Relaxed structures: RbSnI3

In RbSnI3, every Rb atom was replaced by K or Cs. Each began in the structure of RbSnI3, and the atoms and the lattice relaxed within its symmetry.

RbSnI3 (Pm-3m), unstable to distortion according to a learned potential, relaxed in r2SCAN (our DFT code):
{"group": "Pm-3m", "cell": {"a": 6.225}, "sites": [["I", "3d", 0, 0, 0.5], ["Rb", "1b", 0.5, 0.5, 0.5], ["Sn", "1a", 0, 0, 0]]}

RbSnI3 (Pm-3m), unstable to distortion according to a learned potential, relaxed in PBE (Quantum ESPRESSO):
{"group": "Pm-3m", "cell": {"a": 6.283}, "sites": [["I", "3d", 0, 0, 0.5], ["Rb", "1b", 0.5, 0.5, 0.5], ["Sn", "1a", 0, 0, 0]]}

RbSnI3 (Pm-3m), unstable to distortion according to a learned potential, relaxed in WC (SIESTA):
{"group": "Pm-3m", "cell": {"a": 6.188}, "sites": [["I", "3d", 0, 0, 0.5], ["Rb", "1b", 0.5, 0.5, 0.5], ["Sn", "1a", 0, 0, 0]]}

KSnI3 (Pm-3m), unstable to distortion according to a learned potential, relaxed in r2SCAN (our DFT code):
{"group": "Pm-3m", "cell": {"a": 6.216}, "sites": [["I", "3d", 0, 0, 0.5], ["K", "1b", 0.5, 0.5, 0.5], ["Sn", "1a", 0, 0, 0]]}

KSnI3 (Pm-3m), unstable to distortion according to a learned potential, relaxed in PBEsol (our DFT code):
{"group": "Pm-3m", "cell": {"a": 6.137}, "sites": [["I", "3d", 0, 0, 0.5], ["K", "1b", 0.5, 0.5, 0.5], ["Sn", "1a", 0, 0, 0]]}

KSnI3 (Pm-3m), unstable to distortion according to a learned potential, relaxed in WC (SIESTA):
{"group": "Pm-3m", "cell": {"a": 6.179}, "sites": [["I", "3d", 0, 0, 0.5], ["K", "1b", 0.5, 0.5, 0.5], ["Sn", "1a", 0, 0, 0]]}

CsSnI3 (Pm-3m), unstable to distortion according to a learned potential, relaxed in WC (SIESTA):
{"group": "Pm-3m", "cell": {"a": 6.196}, "sites": [["Cs", "1b", 0.5, 0.5, 0.5], ["I", "3d", 0, 0, 0.5], ["Sn", "1a", 0, 0, 0]]}

KSnI3 (Pm-3m), held on the lattice of RbSnI3, relaxed in r2SCAN (our DFT code):
{"group": "Pm-3m", "cell": {"a": 6.225}, "sites": [["I", "3d", 0, 0, 0.5], ["K", "1b", 0.5, 0.5, 0.5], ["Sn", "1a", 0, 0, 0]]}

KSnI3 (Pm-3m), held on the lattice of RbSnI3, relaxed in PBEsol (our DFT code):
{"group": "Pm-3m", "cell": {"a": 6.147}, "sites": [["I", "3d", 0, 0, 0.5], ["K", "1b", 0.5, 0.5, 0.5], ["Sn", "1a", 0, 0, 0]]}

KSnI3 (Pm-3m), held on the lattice of RbSnI3, relaxed in PBE (Quantum ESPRESSO):
{"group": "Pm-3m", "cell": {"a": 6.283}, "sites": [["I", "3d", 0, 0, 0.5], ["K", "1b", 0.5, 0.5, 0.5], ["Sn", "1a", 0, 0, 0]]}

KSnI3 (Pm-3m), held on the lattice of RbSnI3, relaxed in WC (SIESTA):
{"group": "Pm-3m", "cell": {"a": 6.188}, "sites": [["I", "3d", 0, 0, 0.5], ["K", "1b", 0.5, 0.5, 0.5], ["Sn", "1a", 0, 0, 0]]}
